Relaxed structures: TaIrCo

In TaIrCo, every Ir atom was replaced by Ni, Rh or Au. Each began in the structure of TaIrCo, and the atoms and the lattice relaxed within its symmetry.

TaIrCo (P63/mmc), relaxed in PBEsol (our DFT code):
{"group": "P6_3/mmc", "cell": {"a": 4.222, "c": 5.302}, "sites": [["Co", "2d", "1/3", "2/3", 0.75], ["Ir", "2a", 0, 0, 0], ["Ta", "2c", "1/3", "2/3", 0.25]]}

TaIrCo (P63/mmc), relaxed in optB88-vdW (SIESTA):
{"group": "P6_3/mmc", "cell": {"a": 4.271, "c": 5.377}, "sites": [["Co", "2d", "1/3", "2/3", 0.75], ["Ir", "2a", 0, 0, 0], ["Ta", "2c", "1/3", "2/3", 0.25]]}

TaNiCo (P63/mmc), unstable to distortion according to a learned potential, relaxed in r2SCAN (our DFT code):
{"group": "P6_3/mmc", "cell": {"a": 4.209, "c": 4.958}, "sites": [["Co", "2d", "1/3", "2/3", 0.75], ["Ni", "2a", 0, 0, 0], ["Ta", "2c", "1/3", "2/3", 0.25]]}

TaNiCo (P63/mmc), unstable to distortion according to a learned potential, relaxed in HSE06 (our DFT code):
{"group": "P6_3/mmc", "cell": {"a": 4.194, "c": 4.951}, "sites": [["Co", "2d", "1/3", "2/3", 0.75], ["Ni", "2a", 0, 0, 0], ["Ta", "2c", "1/3", "2/3", 0.25]]}

TaRhCo (P63/mmc), relaxed in HSE06 (our DFT code):
{"group": "P6_3/mmc", "cell": {"a": 4.203, "c": 5.29}, "sites": [["Co", "2d", "1/3", "2/3", 0.75], ["Rh", "2a", 0, 0, 0], ["Ta", "2c", "1/3", "2/3", 0.25]]}

TaAuCo (P63/mmc), unstable to distortion according to a learned potential, relaxed in r2SCAN (our DFT code):
{"group": "P6_3/mmc", "cell": {"a": 4.393, "c": 5.34}, "sites": [["Au", "2a", 0, 0, 0], ["Co", "2d", "1/3", "2/3", 0.75], ["Ta", "2c", "1/3", "2/3", 0.25]]}

TaAuCo (P63/mmc), unstable to distortion according to a learned potential, relaxed in HSE06 (our DFT code):
{"group": "P6_3/mmc", "cell": {"a": 4.397, "c": 5.297}, "sites": [["Au", "2a", 0, 0, 0], ["Co", "2d", "1/3", "2/3", 0.75], ["Ta", "2c", "1/3", "2/3", 0.25]]}

TaAuCo (P63/mmc), unstable to distortion according to a learned potential, relaxed in optB88-vdW (SIESTA):
{"group": "P6_3/mmc", "cell": {"a": 4.41, "c": 5.465}, "sites": [["Au", "2a", 0, 0, 0], ["Co", "2d", "1/3", "2/3", 0.75], ["Ta", "2c", "1/3", "2/3", 0.25]]}

TaNiCo (P63/mmc), held on the lattice of TaIrCo, spin-polarized, relaxed in PBEsol (our DFT code):
{"group": "P6_3/mmc", "cell": {"a": 4.222, "c": 5.302}, "sites": [["Co", "2d", "1/3", "2/3", 0.75], ["Ni", "2a", 0, 0, 0], ["Ta", "2c", "1/3", "2/3", 0.25]]}

TaNiCo (P63/mmc), held on the lattice of TaIrCo, spin-polarized, relaxed in r2SCAN (our DFT code):
{"group": "P6_3/mmc", "cell": {"a": 4.233, "c": 5.328}, "sites": [["Co", "2d", "1/3", "2/3", 0.75], ["Ni", "2a", 0, 0, 0], ["Ta", "2c", "1/3", "2/3", 0.25]]}

TaNiCo (P63/mmc), held on the lattice of TaIrCo, spin-polarized, relaxed in HSE06 (our DFT code) (doubtful):
{"group": "P6_3/mmc", "cell": {"a": 4.211, "c": 5.326}, "sites": [["Co", "2d", "1/3", "2/3", 0.75], ["Ni", "2a", 0, 0, 0], ["Ta", "2c", "1/3", "2/3", 0.25]]}
